Relaxed structures: Mo3Cr

In Mo3Cr, one Cr atom in 8 was replaced by Mn or Co. All runs used one cell of 32 atoms, in which the atoms and the lattice relaxed.

Mo3Cr (Pm-3n), relaxed in PBEsol:
{"group": "Pm-3n", "cell": {"a": 4.878}, "sites": [["Cr", "2a", 0, 0, 0], ["Mo", "6d", 0, 0.25, 0.5]]}

Mo3Cr (Pm-3n), relaxed in HSE06:
{"group": "Pm-3n", "cell": {"a": 4.879}, "sites": [["Cr", "2a", 0, 0, 0], ["Mo", "6d", 0, 0.25, 0.5]]}

Mn substituting for Cr in Mo3Cr (Pm-3n), 1 in 8, spin-polarized, relaxed in r2SCAN (doubtful):
{"group": "Im-3", "cell": {"a": 9.825}, "sites": [["Cr", "6b", 0, 0, 0.5], ["Cr", "8c", 0.25, 0.25, 0.25], ["Mn", "2a", 0, 0, 0], ["Mo", "24g", 0, 0.1252, 0.2509], ["Mo", "24g", 0, 0.3751, 0.2504]]}

Mn substituting for Cr in Mo3Cr (Pm-3n), 1 in 8, spin-polarized, relaxed in PBEsol:
{"group": "Im-3", "cell": {"a": 9.75}, "sites": [["Cr", "6b", 0, 0, 0.5], ["Cr", "8c", 0.25, 0.25, 0.25], ["Mn", "2a", 0, 0, 0], ["Mo", "24g", 0, 0.125, 0.2496], ["Mo", "24g", 0, 0.3751, 0.2503]]}

Co substituting for Cr in Mo3Cr (Pm-3n), 1 in 8, relaxed in r2SCAN:
{"group": "Im-3", "cell": {"a": 9.8}, "sites": [["Co", "2a", 0, 0, 0], ["Cr", "6b", 0, 0, 0.5], ["Cr", "8c", 0.25, 0.25, 0.25], ["Mo", "24g", 0, 0.125, 0.2495], ["Mo", "24g", 0, 0.3752, 0.2507]]}

Co substituting for Cr in Mo3Cr (Pm-3n), 1 in 8, relaxed in PBEsol:
{"group": "Im-3", "cell": {"a": 9.741}, "sites": [["Co", "2a", 0, 0, 0], ["Cr", "6b", 0, 0, 0.5], ["Cr", "8c", 0.25, 0.25, 0.25], ["Mo", "24g", 0, 0.1251, 0.2493], ["Mo", "24g", 0, 0.3753, 0.2507]]}

Co substituting for Cr in Mo3Cr (Pm-3n), 1 in 8, relaxed in HSE06:
{"group": "Im-3", "cell": {"a": 9.743}, "sites": [["Co", "2a", 0, 0, 0], ["Cr", "6b", 0, 0, 0.5], ["Cr", "8c", 0.25, 0.25, 0.25], ["Mo", "24g", 0, 0.1251, 0.2499], ["Mo", "24g", 0, 0.3753, 0.2511]]}
